Relaxed structures: Al6C3N2

The amount of In in Al6C3N2 was varied, by putting it in place of one Al atom (next to 1 N) in cells of 44 and 11 atoms. In each cell the atoms and the lattice relaxed.

Al6C3N2 (R-3m), relaxed in AM05 (VASP):
{"group": "R-3m", "cell": {"a": 3.258, "c": 40.256}, "sites": [["Al", "6c", 0, 0, 0.087], ["Al", "6c", 0, 0, 0.1894], ["Al", "6c", 0, 0, 0.3089], ["C", "3a", 0, 0, 0], ["C", "6c", 0, 0, 0.1349], ["N", "6c", 0, 0, 0.2635]]}

Al6C3N2 (R-3m), relaxed in r2SCAN+D4 (our DFT code):
{"group": "R-3m", "cell": {"a": 3.248, "c": 40.148}, "sites": [["Al", "6c", 0, 0, 0.0873], ["Al", "6c", 0, 0, 0.1893], ["Al", "6c", 0, 0, 0.3087], ["C", "3a", 0, 0, 0], ["C", "6c", 0, 0, 0.1349], ["N", "6c", 0, 0, 0.2636]]}

Al6C3N2 (R-3m), relaxed in TM (VASP):
{"group": "R-3m", "cell": {"a": 3.247, "c": 40.156}, "sites": [["Al", "6c", 0, 0, 0.087], ["Al", "6c", 0, 0, 0.1892], ["Al", "6c", 0, 0, 0.3089], ["C", "3a", 0, 0, 0], ["C", "6c", 0, 0, 0.1349], ["N", "6c", 0, 0, 0.2635]]}

Al6C3N2 (R-3m), relaxed in HISS (our DFT code):
{"group": "R-3m", "cell": {"a": 3.237, "c": 40.03}, "sites": [["Al", "6c", 0, 0, 0.0874], ["Al", "6c", 0, 0, 0.1893], ["Al", "6c", 0, 0, 0.3086], ["C", "3a", 0, 0, 0], ["C", "6c", 0, 0, 0.1349], ["N", "6c", 0, 0, 0.2638]]}

Al6C3N2 (R-3m), relaxed in LDA (SIESTA):
{"group": "R-3m", "cell": {"a": 3.235, "c": 40.069}, "sites": [["Al", "6c", 0, 0, 0.0869], ["Al", "6c", 0, 0, 0.1895], ["Al", "6c", 0, 0, 0.3089], ["C", "3a", 0, 0, 0], ["C", "6c", 0, 0, 0.1349], ["N", "6c", 0, 0, 0.2635]]}

In substituting for Al (next to 1 N) in Al6C3N2 (R-3m), 4.17% In, relaxed in r2SCAN (our DFT code):
{"group": "R3m", "cell": {"a": 6.539, "c": 40.593}, "sites": [["Al", "3a", 0, 0, 0.0878], ["Al", "3a", 0, 0, 0.1894], ["Al", "3a", 0, 0, 0.6929], ["Al", "3a", 0, 0, 0.8098], ["Al", "3a", 0, 0, 0.9131], ["Al", "9b", 0.0001, 0.5001, 0.0876], ["Al", "9b", 0.0002, 0.5001, 0.8106], ["Al", "9b", 0.0023, 0.5012, 0.6921], ["Al", "9b", 0.0051, 0.5026, 0.3095], ["Al", "9b", 0.1675, 0.3351, 0.5218], ["Al", "9b", 0.1696, 0.3392, 0.2444], ["C", "3a", 0, 0, 0.0003], ["C", "3a", 0, 0, 0.135], ["C", "3a", 0, 0, 0.8655], ["C", "9b", 0.1667, 0.3334, 0.4683], ["C", "9b", 0.1678, 0.3356, 0.1974], ["C", "9b", 0.1726, 0.3452, 0.3356], ["In", "3a", 0, 0, 0.3064], ["N", "3a", 0, 0, 0.2567], ["N", "3a", 0, 0, 0.7376], ["N", "9b", 0.0004, 0.5002, 0.7369], ["N", "9b", 0.0018, 0.5009, 0.2642]]}

In substituting for Al (next to 1 N) in Al6C3N2 (R-3m), 4.17% In, relaxed in PBEsol (our DFT code):
{"group": "R3m", "cell": {"a": 6.542, "c": 40.622}, "sites": [["Al", "3a", 0, 0, 0.0876], ["Al", "3a", 0, 0, 0.1896], ["Al", "3a", 0, 0, 0.6929], ["Al", "3a", 0, 0, 0.8096], ["Al", "3a", 0, 0, 0.9133], ["Al", "9b", 0.0002, 0.5001, 0.8105], ["Al", "9b", 0.0003, 0.5002, 0.0874], ["Al", "9b", 0.0027, 0.5013, 0.692], ["Al", "9b", 0.0044, 0.5022, 0.3096], ["Al", "9b", 0.1676, 0.3353, 0.5219], ["Al", "9b", 0.1699, 0.3398, 0.2447], ["C", "3a", 0, 0, 0.0003], ["C", "3a", 0, 0, 0.135], ["C", "3a", 0, 0, 0.8655], ["C", "9b", 0, 0.5, 0.1349], ["C", "9b", 0.1678, 0.3357, 0.1974], ["C", "9b", 0.1724, 0.3447, 0.3356], ["In", "3a", 0, 0, 0.3064], ["N", "3a", 0, 0, 0.2566], ["N", "3a", 0, 0, 0.7378], ["N", "9b", 0.0003, 0.5001, 0.737], ["N", "9b", 0.0019, 0.5009, 0.264]]}

In substituting for Al (next to 1 N) in Al6C3N2 (R-3m), 4.17% In, relaxed in r2SCAN+D4 (our DFT code):
{"group": "R3m", "cell": {"a": 6.521, "c": 40.49}, "sites": [["Al", "3a", 0, 0, 0.0878], ["Al", "3a", 0, 0, 0.1894], ["Al", "3a", 0, 0, 0.6929], ["Al", "3a", 0, 0, 0.8098], ["Al", "3a", 0, 0, 0.9131], ["Al", "9b", 0.0002, 0.5001, 0.0876], ["Al", "9b", 0.0002, 0.5001, 0.8106], ["Al", "9b", 0.0022, 0.5011, 0.6921], ["Al", "9b", 0.0051, 0.5025, 0.3095], ["Al", "9b", 0.1676, 0.3351, 0.5218], ["Al", "9b", 0.1697, 0.3394, 0.2444], ["C", "3a", 0, 0, 0.0003], ["C", "3a", 0, 0, 0.135], ["C", "3a", 0, 0, 0.8655], ["C", "9b", 0.1667, 0.3334, 0.4683], ["C", "9b", 0.1678, 0.3356, 0.1974], ["C", "9b", 0.1726, 0.3451, 0.3356], ["In", "3a", 0, 0, 0.3064], ["N", "3a", 0, 0, 0.2566], ["N", "3a", 0, 0, 0.7376], ["N", "9b", 0.0004, 0.5002, 0.7369], ["N", "9b", 0.0018, 0.5009, 0.2642]]}

In substituting for Al (next to 1 N) in Al6C3N2 (R-3m), 4.17% In, relaxed in TM (VASP):
{"group": "R3m", "cell": {"a": 6.518, "c": 40.522}, "sites": [["Al", "3a", 0, 0, 0.193], ["Al", "3a", 0, 0, 0.3098], ["Al", "3a", 0, 0, 0.4133], ["Al", "3a", 0, 0, 0.5876], ["Al", "3a", 0, 0, 0.6894], ["Al", "9b", 0.0001, 0.5001, 0.3107], ["Al", "9b", 0.0004, 0.5002, 0.5875], ["Al", "9b", 0.0027, 0.5013, 0.192], ["Al", "9b", 0.0045, 0.5023, 0.8097], ["Al", "9b", 0.1677, 0.3354, 0.0217], ["Al", "9b", 0.1702, 0.3403, 0.7446], ["C", "3a", 0, 0, 0.3655], ["C", "3a", 0, 0, 0.5003], ["C", "3a", 0, 0, 0.6351], ["C", "9b", 0, 0.5, 0.635], ["C", "9b", 0.1679, 0.3358, 0.6973], ["C", "9b", 0.1726, 0.3452, 0.8358], ["In", "3a", 0, 0, 0.8062], ["N", "3a", 0, 0, 0.2379], ["N", "3a", 0, 0, 0.756], ["N", "9b", 0.0002, 0.5001, 0.2371], ["N", "9b", 0.002, 0.501, 0.7641]]}

In substituting for Al (next to 1 N) in Al6C3N2 (R-3m), 4.17% In, relaxed in HSE06 (our DFT code):
{"group": "R3m", "cell": {"a": 6.53, "c": 40.552}, "sites": [["Al", "3a", 0, 0, 0.0878], ["Al", "3a", 0, 0, 0.1895], ["Al", "3a", 0, 0, 0.6929], ["Al", "3a", 0, 0, 0.8098], ["Al", "3a", 0, 0, 0.9131], ["Al", "9b", 0.0001, 0.5001, 0.0876], ["Al", "9b", 0.0002, 0.5001, 0.8106], ["Al", "9b", 0.0025, 0.5013, 0.6922], ["Al", "9b", 0.0051, 0.5026, 0.3094], ["Al", "9b", 0.1675, 0.3351, 0.5218], ["Al", "9b", 0.1695, 0.3391, 0.2445], ["C", "3a", 0, 0, 0.0002], ["C", "3a", 0, 0, 0.135], ["C", "3a", 0, 0, 0.8655], ["C", "9b", 0.1667, 0.3334, 0.4682], ["C", "9b", 0.1678, 0.3356, 0.1974], ["C", "9b", 0.1724, 0.3448, 0.3355], ["In", "3a", 0, 0, 0.3065], ["N", "3a", 0, 0, 0.2569], ["N", "3a", 0, 0, 0.7375], ["N", "9b", 0.0004, 0.5002, 0.7369], ["N", "9b", 0.0018, 0.5009, 0.2642]]}

In substituting for Al (next to 1 N) in Al6C3N2 (R-3m), 4.17% In, relaxed in HISS (our DFT code):
{"group": "R3m", "cell": {"a": 6.499, "c": 40.352}, "sites": [["Al", "3a", 0, 0, 0.3106], ["Al", "3a", 0, 0, 0.4122], ["Al", "3a", 0, 0, 0.587], ["Al", "3a", 0, 0, 0.6901], ["Al", "3a", 0, 0, 0.8072], ["Al", "9b", 0.0016, 0.5008, 0.3115], ["Al", "9b", 0.0051, 0.5026, 0.5889], ["Al", "9b", 0.1667, 0.3334, 0.7457], ["Al", "9b", 0.1667, 0.3335, 0.0227], ["Al", "9b", 0.1681, 0.3361, 0.1412], ["Al", "9b", 0.1692, 0.3383, 0.5239], ["C", "3a", 0, 0, 0.365], ["C", "3a", 0, 0, 0.4997], ["C", "3a", 0, 0, 0.6345], ["C", "9b", 0.0001, 0.5001, 0.3651], ["C", "9b", 0.0022, 0.5011, 0.6359], ["C", "9b", 0.0112, 0.5056, 0.4979], ["In", "3a", 0, 0, 0.1933], ["N", "3a", 0, 0, 0.2427], ["N", "3a", 0, 0, 0.7626], ["N", "9b", 0.1669, 0.3338, 0.0966], ["N", "9b", 0.1675, 0.3351, 0.5691]]}

In substituting for Al (next to 1 N) in Al6C3N2 (R-3m), 4.17% In, relaxed in LDA (SIESTA):
{"group": "R3m", "cell": {"a": 6.495, "c": 40.424}, "sites": [["Al", "3a", 0, 0, 0.0875], ["Al", "3a", 0, 0, 0.1896], ["Al", "3a", 0, 0, 0.6929], ["Al", "3a", 0, 0, 0.8096], ["Al", "3a", 0, 0, 0.9133], ["Al", "9b", 0.0002, 0.5001, 0.8105], ["Al", "9b", 0.0004, 0.5002, 0.0874], ["Al", "9b", 0.003, 0.5015, 0.692], ["Al", "9b", 0.0043, 0.5021, 0.3096], ["Al", "9b", 0.1676, 0.3353, 0.5219], ["Al", "9b", 0.17, 0.3399, 0.2447], ["C", "3a", 0, 0, 0.0003], ["C", "3a", 0, 0, 0.135], ["C", "3a", 0, 0, 0.8656], ["C", "9b", 0, 0.5, 0.1349], ["C", "9b", 0.1678, 0.3357, 0.1974], ["C", "9b", 0.1723, 0.3446, 0.3356], ["In", "3a", 0, 0, 0.3064], ["N", "3a", 0, 0, 0.2565], ["N", "3a", 0, 0, 0.7378], ["N", "9b", 0.0002, 0.5001, 0.737], ["N", "9b", 0.002, 0.501, 0.264]]}

In substituting for Al (next to 1 N) in Al6C3N2 (R-3m), 16.7% In, relaxed in r2SCAN (our DFT code):
11
Lattice="-3.3052 0 0 1.6526 2.8624 0 1.6526 -0.9541 -13.8764" pbc="T T T"
C 0 1.908 -13.553
Al 0 0 -12.682
N 0 0 -10.854
Al 0 1.908 -10.182
C 0 1.908 -8.252
Al 0 0 -7.918
Al 0 1.908 -6.097
C 0 0 -5.728
Al 0 0 -3.815
N 0 1.908 -3.141
In 0 1.908 -1.036

In substituting for Al (next to 1 N) in Al6C3N2 (R-3m), 16.7% In, relaxed in PBEsol (our DFT code):
11
Lattice="-3.3058 0 0 1.6529 2.8629 0 1.6529 -0.9543 -13.8746" pbc="T T T"
C 0 1.909 -13.553
Al 0 0 -12.685
N 0 0 -10.847
Al 0 1.909 -10.188
C 0 1.909 -8.251
Al 0 0 -7.922
Al 0 1.909 -6.09
C 0 0 -5.726
Al 0 0 -3.804
N 0 1.909 -3.144
In 0 1.909 -1.037

In substituting for Al (next to 1 N) in Al6C3N2 (R-3m), 16.7% In, relaxed in AM05 (VASP):
11
Lattice="-3.3058 0 0 1.6529 2.8629 0 1.6529 -0.9543 -13.867" pbc="T T T"
C 0 1.909 -13.547
Al 0 0 -12.68
N 0 0 -10.842
Al 0 1.909 -10.182
C 0 1.909 -8.245
Al 0 0 -7.915
Al 0 1.909 -6.089
C 0 0 -5.724
Al 0 0 -3.803
N 0 1.909 -3.14
In 0 1.909 -1.035

In substituting for Al (next to 1 N) in Al6C3N2 (R-3m), 16.7% In, relaxed in r2SCAN+D4 (our DFT code):
11
Lattice="-3.2962 0 0 1.6481 2.8546 0 1.6481 -0.9515 -13.8414" pbc="T T T"
C 0 1.903 -13.518
Al 0 0 -12.649
N 0 0 -10.825
Al 0 1.903 -10.156
C 0 1.903 -8.231
Al 0 0 -7.899
Al 0 1.903 -6.083
C 0 0 -5.714
Al 0 0 -3.805
N 0 1.903 -3.134
In 0 1.903 -1.034

In substituting for Al (next to 1 N) in Al6C3N2 (R-3m), 16.7% In, relaxed in TM (VASP):
11
Lattice="-3.2937 0 0 1.6469 2.8525 0 1.6469 -0.9508 -13.8648" pbc="T T T"
C 0 1.902 -13.518
Al 0 0 -12.67
N 0 0 -10.833
Al 0 1.902 -10.176
C 0 1.902 -8.243
Al 0 0 -7.91
Al 0 1.902 -6.098
C 0 0 -5.729
Al 0 0 -3.813
N 0 1.902 -3.16
In 0 1.902 -1.039

In substituting for Al (next to 1 N) in Al6C3N2 (R-3m), 16.7% In, relaxed in HSE06 (our DFT code):
11
Lattice="-3.3006 0 0 1.6503 2.8584 0 1.6503 -0.9528 -13.8529" pbc="T T T"
C 0 1.906 -13.546
Al 0 0 -12.662
N 0 0 -10.841
Al 0 1.906 -10.166
C 0 1.906 -8.24
Al 0 0 -7.905
Al 0 1.906 -6.085
C 0 0 -5.714
Al 0 0 -3.805
N 0 1.906 -3.122
In 0 1.906 -1.032

In substituting for Al (next to 1 N) in Al6C3N2 (R-3m), 16.7% In, relaxed in HISS (our DFT code):
11
Lattice="-3.2844 0 0 1.6422 2.8444 0 1.6422 -0.9481 -13.7828" pbc="T T T"
C 0 1.896 -13.493
Al 0 0 -12.602
N 0 0 -10.793
Al 0 1.896 -10.113
C 0 1.896 -8.199
Al 0 0 -7.859
Al 0 1.896 -6.054
C 0 0 -5.682
Al 0 0 -3.784
N 0 1.896 -3.093
In 0 1.896 -1.024

In substituting for Al (next to 1 N) in Al6C3N2 (R-3m), 16.7% In, relaxed in LDA (SIESTA):
11
Lattice="-3.2817 0 0 1.6408 2.842 0 1.6408 -0.9473 -13.8185" pbc="T T T"
C 0 1.895 -13.491
Al 0 0 -12.633
N 0 0 -10.802
Al 0 1.895 -10.149
C 0 1.895 -8.218
Al 0 0 -7.892
Al 0 1.895 -6.065
C 0 0 -5.704
Al 0 0 -3.787
N 0 1.895 -3.135
In 0 1.895 -1.033
